Relaxed structures: Be3MnCoZn3

Shear strain was applied to Be3MnCoZn3 between [110] and [001]. The strain is the decrease of the right angle between them, in hundredths of a radian. Only the atoms relaxed in the strained cells.

Be3MnCoZn3 (P-4m2), +1.5% shear strain between [110] and [001], spin-polarized, relaxed in LDA (GPAW):
{"group": "C2", "cell": {"a": 4.934, "b": 4.934, "c": 6.708, "beta": 90.86}, "sites": [["Be", "2a", 0, 0.5014, 0], ["Be", "4c", 0.2493, 0.2497, 0.7656], ["Co", "2a", 0, 0.9973, 0], ["Mn", "2b", 0, 0.0013, 0.5], ["Zn", "2b", 0, 0.5, 0.5], ["Zn", "4c", 0.2498, 0.2503, 0.2369]]}

Be3MnCoZn3 (P-4m2), +3% shear strain between [110] and [001], spin-polarized, relaxed in LDA (GPAW):
{"group": "C2", "cell": {"a": 4.934, "b": 4.934, "c": 6.709, "beta": 91.72}, "sites": [["Be", "2a", 0, 0.5028, 0], ["Be", "4c", 0.2485, 0.2493, 0.7655], ["Co", "2a", 0, 0.9946, 0], ["Mn", "2b", 0, 0.0026, 0.5], ["Zn", "2b", 0, 0.5001, 0.5], ["Zn", "4c", 0.2496, 0.2507, 0.2368]]}

Be3MnCoZn3 (P-4m2), +4.5% shear strain between [110] and [001], spin-polarized, relaxed in LDA (GPAW):
{"group": "C2", "cell": {"a": 4.935, "b": 4.934, "c": 6.71, "beta": 92.58}, "sites": [["Be", "2a", 0, 0.5044, 0], ["Be", "4c", 0.2477, 0.2489, 0.7654], ["Co", "2a", 0, 0.9919, 0], ["Mn", "2b", 0, 0.0037, 0.5], ["Zn", "2b", 0, 0.5001, 0.5], ["Zn", "4c", 0.2494, 0.251, 0.2367]]}
